Orthorhombic Mg2HgHf3Ti3Ag3 from first principles

This crystal was modelled from MgHfZrAg (P4mm) by replacing Zr by Ti, then replacing 33.3% of the Mg by Hg in an ordered pattern.

Structure relaxed by PBEsol in our DFT code. Relaxed separately: the hybrid HSE06 (our DFT code) and the hybrid HISS+SOC (our DFT code).

Computing times, on virtual CPUs of a shared AMD EPYC server
Method | k-points | One run
PBEsol (our DFT code) | 7×7×4 | 2.3 min on 1 CPU
r2SCAN (our DFT code) | 7×7×4 | 2.1 min on 1 CPU
TM (VASP) | 7×7×4 | not given
HISS+SOC (our DFT code) | 7×7×4 | 13 min on 16 CPUs
HSE06 (our DFT code) | 7×7×4 | 1.9 min on 12 CPUs
One run is the wall time to compute the 12-atom cell from scratch, at fixed geometry with those k-points, plus any analysis of its bands, orbitals and charges, which differs between methods.

HSE06 tends to make a metal's bands too wide and its moments too large, so a GGA is often nearer to measurement. HISS+SOC tends to make a metal's bands too wide and its moments too large, so a GGA is often nearer to measurement. HISS is a doubly range-separated hybrid on PBE, with exact exchange only at middle range. The density of states is a broadened average over interpolated bands, and can be 20% or more from the value at the Fermi level itself.

Property | PBEsol | HSE06 | HISS+SOC
Formation energy (eV/atom) | −0.115 | −0.093 | n/a
Volume per atom (Å³) | 18.66 | 19.33 | 19.19
Bulk modulus (GPa) | 97 | n/a | n/a
Density of states within 0.4 eV of E_F (states/eV per atom) | 0.66 | 0.37 | 0.32
Shear modulus (GPa) | 44 | n/a | n/a
Debye temperature from elasticity (K) | 273 | n/a | n/a

It has no band gap in PBEsol, and the states at the Fermi level are mainly Ti d and Hf d. It has none in HISS+SOC or HSE06 either.

At 0 K, PBEsol finds no imaginary vibration at the zone centre. Its PBEsol energy of mixing from MgHfTiAg and HgHfTiAg in the P4mm structure is −24 meV/atom.

data_Mg2HgHf3Ti3Ag3
_symmetry_space_group_name_H-M 'Cmm2'
_symmetry_Int_Tables_number 35
_cell_length_a 4.276
_cell_length_b 12.918
_cell_length_c 8.107
_cell_angle_alpha 90
_cell_angle_beta 90
_cell_angle_gamma 90
loop_
_atom_site_label
_atom_site_fract_x
_atom_site_fract_y
_atom_site_fract_z
Hg1 0 0 0.9597
Mg1 0 0.3375 0.9884
Ti1 0 0.5 0.7137
Ti2 0 0.1683 0.7147
Ag1 0 0.5 0.2155
Ag2 0 0.1663 0.2127
Hf1 0 0 0.47
Hf2 0 0.3332 0.4714